Relaxed structures: AlB2N3

In AlB2N3, every N atom was replaced by P, As or Sb. Each began in the structure of AlB2N3, and the atoms and the lattice relaxed within its symmetry.

AlB2N3 (P-6m2), unstable to distortion according to a learned potential, relaxed in PBE+D3(BJ):
{"group": "P-6m2", "cell": {"a": 2.7, "c": 20.4}, "sites": [["Al", "2g", 0, 0, 0.1766], ["B", "1a", 0, 0, 0], ["B", "1b", 0, 0, 0.5], ["B", "2g", 0, 0, 0.3368], ["N", "1c", "1/3", "2/3", 0], ["N", "1f", "2/3", "1/3", 0.5], ["N", "2h", "1/3", "2/3", 0.3369], ["N", "2i", "2/3", "1/3", 0.1495]]}

AlB2As3 (P-6m2), unstable to distortion according to a learned potential, relaxed in PBE+D3(BJ):
{"group": "P-6m2", "cell": {"a": 3.382, "c": 21.231}, "sites": [["Al", "2g", 0, 0, 0.2274], ["As", "1c", "1/3", "2/3", 0], ["As", "1f", "2/3", "1/3", 0.5], ["As", "2h", "1/3", "2/3", 0.3505], ["As", "2i", "2/3", "1/3", 0.1543], ["B", "1a", 0, 0, 0], ["B", "1b", 0, 0, 0.5], ["B", "2g", 0, 0, 0.3277]]}

AlB2Sb3 (P-6m2), unstable to distortion according to a learned potential, relaxed in PBE+D3(BJ):
{"group": "P-6m2", "cell": {"a": 3.698, "c": 22.138}, "sites": [["Al", "2g", 0, 0, 0.2309], ["B", "1a", 0, 0, 0], ["B", "1b", 0, 0, 0.5], ["B", "2g", 0, 0, 0.3255], ["Sb", "1c", "1/3", "2/3", 0], ["Sb", "1f", "2/3", "1/3", 0.5], ["Sb", "2h", "1/3", "2/3", 0.3539], ["Sb", "2i", "2/3", "1/3", 0.1533]]}
